Relaxed structures: La2CuO4

In La2CuO4, one O atom in 20 (6-fold site) was replaced by C, Si or Ge. All runs used one cell of 35 atoms, in which the atoms and the lattice relaxed.

C substituting for O (6-fold site) in La2CuO4 (I4/mmm), 1 in 20, relaxed in r2SCAN:
{"group": "C2/m", "cell": {"a": 12.527, "b": 12.719, "c": 8.885, "beta": 134.12}, "sites": [["C", "2b", 0, 0.5, 0], ["Cu", "2c", 0, 0, 0.5], ["Cu", "4i", 0.0932, 0.5, 0.9014], ["Cu", "4i", 0.1979, 0, 0.2988], ["La", "4h", 0, 0.3542, 0.5], ["La", "8j", 0.1017, 0.1471, 0.9022], ["La", "8j", 0.2049, 0.347, 0.3051], ["O", "2a", 0, 0, 0], ["O", "4g", 0, 0.2481, 0], ["O", "4i", 0.0927, 0, 0.3909], ["O", "4i", 0.1037, 0.5, 0.3977], ["O", "4i", 0.1993, 0.5, 0.797], ["O", "4i", 0.207, 0, 0.8002], ["O", "8j", 0.0992, 0.249, 0.3998], ["O", "8j", 0.1984, 0.2536, 0.799]]}

C substituting for O (6-fold site) in La2CuO4 (I4/mmm), 1 in 20, relaxed in PBEsol:
{"group": "C2/m", "cell": {"a": 12.413, "b": 12.541, "c": 8.81, "beta": 133.86}, "sites": [["C", "2b", 0, 0.5, 0], ["Cu", "2c", 0, 0, 0.5], ["Cu", "4i", 0.0934, 0.5, 0.9017], ["Cu", "4i", 0.1988, 0, 0.2974], ["La", "4h", 0, 0.3544, 0.5], ["La", "8j", 0.1012, 0.1473, 0.9018], ["La", "8j", 0.2061, 0.3485, 0.307], ["O", "2a", 0, 0, 0], ["O", "4g", 0, 0.2523, 0], ["O", "4i", 0.0933, 0, 0.3906], ["O", "4i", 0.1061, 0.5, 0.4043], ["O", "4i", 0.1983, 0.5, 0.8009], ["O", "4i", 0.2022, 0, 0.7948], ["O", "8j", 0.0994, 0.2482, 0.3997], ["O", "8j", 0.1983, 0.254, 0.7987]]}

C substituting for O (6-fold site) in La2CuO4 (I4/mmm), 1 in 20, relaxed in HSE06 (doubtful: this method may have relaxed the cell to another structure than the given one):
{"group": "C2/m", "cell": {"a": 12.46, "b": 12.763, "c": 8.917, "beta": 133.6}, "sites": [["C", "2b", 0, 0.5, 0], ["Cu", "2c", 0, 0, 0.5], ["Cu", "4i", 0.0732, 0.5, 0.8677], ["Cu", "4i", 0.1929, 0, 0.2922], ["La", "4h", 0, 0.3512, 0.5], ["La", "8j", 0.102, 0.1477, 0.9014], ["La", "8j", 0.2011, 0.3443, 0.2999], ["O", "2a", 0, 0, 0], ["O", "4g", 0, 0.2429, 0], ["O", "4i", 0.0749, 0, 0.3741], ["O", "4i", 0.1071, 0.5, 0.4073], ["O", "4i", 0.2008, 0.5, 0.8036], ["O", "4i", 0.2298, 0.5, 0.1514], ["O", "8j", 0.0979, 0.2483, 0.3985], ["O", "8j", 0.1987, 0.2541, 0.7993]]}

Si substituting for O (6-fold site) in La2CuO4 (I4/mmm), 1 in 20, relaxed in r2SCAN (doubtful: the cell's symmetry or starting geometry may have kept it from a lower structure):
{"group": "C2/m", "cell": {"a": 12.575, "b": 12.507, "c": 8.885, "beta": 129.85}, "sites": [["Cu", "2c", 0, 0, 0.5], ["Cu", "4i", 0.1325, 0.5, 0.9058], ["Cu", "4i", 0.1903, 0, 0.2913], ["La", "4h", 0, 0.3528, 0.5], ["La", "8j", 0.0987, 0.153, 0.8971], ["La", "8j", 0.233, 0.354, 0.3395], ["O", "2a", 0, 0, 0], ["O", "4g", 0, 0.3602, 0], ["O", "4i", 0.0678, 0.5, 0.2463], ["O", "4i", 0.1118, 0, 0.4236], ["O", "4i", 0.1554, 0.5, 0.6986], ["O", "4i", 0.193, 0, 0.8457], ["O", "8j", 0.0932, 0.2509, 0.3795], ["O", "8j", 0.2059, 0.2574, 0.8066], ["Si", "2b", 0, 0.5, 0]]}

Si substituting for O (6-fold site) in La2CuO4 (I4/mmm), 1 in 20, relaxed in PBEsol (doubtful: the cell's symmetry or starting geometry may have kept it from a lower structure):
{"group": "C2/m", "cell": {"a": 12.487, "b": 12.381, "c": 8.811, "beta": 129.86}, "sites": [["Cu", "2c", 0, 0, 0.5], ["Cu", "4i", 0.1344, 0.5, 0.906], ["Cu", "4i", 0.1882, 0, 0.2877], ["La", "4h", 0, 0.3526, 0.5], ["La", "8j", 0.0983, 0.1536, 0.8975], ["La", "8j", 0.2327, 0.3542, 0.3389], ["O", "2a", 0, 0, 0], ["O", "4g", 0, 0.3575, 0], ["O", "4i", 0.0672, 0.5, 0.2485], ["O", "4i", 0.1127, 0, 0.4244], ["O", "4i", 0.1556, 0.5, 0.6983], ["O", "4i", 0.1909, 0, 0.8421], ["O", "8j", 0.0934, 0.2506, 0.3802], ["O", "8j", 0.2049, 0.2575, 0.8062], ["Si", "2b", 0, 0.5, 0]]}

Si substituting for O (6-fold site) in La2CuO4 (I4/mmm), 1 in 20, relaxed in HSE06 (doubtful: the cell's symmetry or starting geometry may have kept it from a lower structure):
{"group": "C2/m", "cell": {"a": 12.577, "b": 12.513, "c": 8.972, "beta": 130.16}, "sites": [["Cu", "2c", 0, 0, 0.5], ["Cu", "4i", 0.1273, 0.5, 0.8933], ["Cu", "4i", 0.1902, 0, 0.2913], ["La", "4h", 0, 0.3516, 0.5], ["La", "8j", 0.0997, 0.1522, 0.8926], ["La", "8j", 0.2334, 0.3529, 0.3393], ["O", "2a", 0, 0, 0], ["O", "4g", 0, 0.3629, 0], ["O", "4i", 0.0737, 0.5, 0.2437], ["O", "4i", 0.114, 0, 0.4283], ["O", "4i", 0.1491, 0.5, 0.6869], ["O", "4i", 0.1985, 0, 0.8523], ["O", "8j", 0.093, 0.2519, 0.3786], ["O", "8j", 0.2093, 0.2583, 0.8101], ["Si", "2b", 0, 0.5, 0]]}

Ge substituting for O (6-fold site) in La2CuO4 (I4/mmm), 1 in 20, relaxed in r2SCAN:
35
Lattice="-2.1771 5.8604 6.1936 -6.5326 -1.9688 6.2036 6.5916 1.9196 6.2512" pbc="T T T"
O -0.027 1.93 2.946
O -2.1 0.003 2.997
La -0.008 -0.012 4.316
O -2.306 -0.106 6.12
O -2.6 3.664 6.174
Cu -1.941 5.471 6.245
Cu -2.145 1.836 6.252
Cu 2.106 2.063 6.273
O -0.043 1.926 6.451
La -4.405 3.83 7.911
La -4.322 -0.12 8.024
La 4.303 3.992 8.065
La 0.015 -0.004 8.16
La 0.032 3.814 8.192
O -2.228 0.01 9.207
O -2.184 3.855 9.217
O -4.517 1.91 9.262
O 2.23 3.848 9.259
O -0.016 5.803 9.431
O -0.013 1.906 10.106
La -6.599 1.904 10.505
La -2.604 1.971 10.504
La 2.637 1.924 10.565
La 2.175 5.822 10.603
Ge 0.03 1.779 11.936
O -1.379 0.594 12.257
O -4.124 1.981 12.422
O 1.875 3.717 12.392
Cu -4.394 3.86 12.448
O 0.469 6.149 12.433
Cu 0.007 4.102 12.451
O -1.864 4.158 12.542
O -6.599 3.469 12.583
O -0.003 5.845 15.495
O -2.16 3.908 15.644

Ge substituting for O (6-fold site) in La2CuO4 (I4/mmm), 1 in 20, relaxed in PBEsol:
35
Lattice="-2.1802 5.7897 6.1308 -6.4925 -1.9613 6.1734 6.5242 1.8754 6.1808" pbc="T T T"
O -0.029 1.907 2.896
O -2.081 -0.002 2.988
La -0.007 -0.011 4.271
O -2.35 -0.114 6.105
O -2.63 3.588 6.117
Cu -2.103 1.797 6.206
Cu 2.055 2.029 6.211
Cu -1.944 5.376 6.188
O -0.04 1.874 6.385
La -4.392 3.771 7.848
La -4.295 -0.141 7.96
La 4.256 3.916 7.976
La -0.011 -0.023 8.111
La 0.012 3.75 8.12
O -2.22 -0.018 9.143
O -2.183 3.798 9.126
O -4.49 1.872 9.195
O 2.193 3.787 9.16
O -0.04 5.726 9.339
O -0.019 1.863 10.009
La -6.551 1.872 10.416
La -2.583 1.932 10.428
La 2.584 1.882 10.465
La 2.133 5.746 10.495
Ge 0.018 1.741 11.865
O -1.405 0.516 12.157
O -4.09 1.932 12.322
O 1.76 3.612 12.267
Cu -0.08 4.062 12.337
O 0.435 6.058 12.305
Cu -4.379 3.797 12.358
O -1.946 4.101 12.418
O -6.56 3.399 12.485
O -0.033 5.741 15.341
O -2.171 3.83 15.516
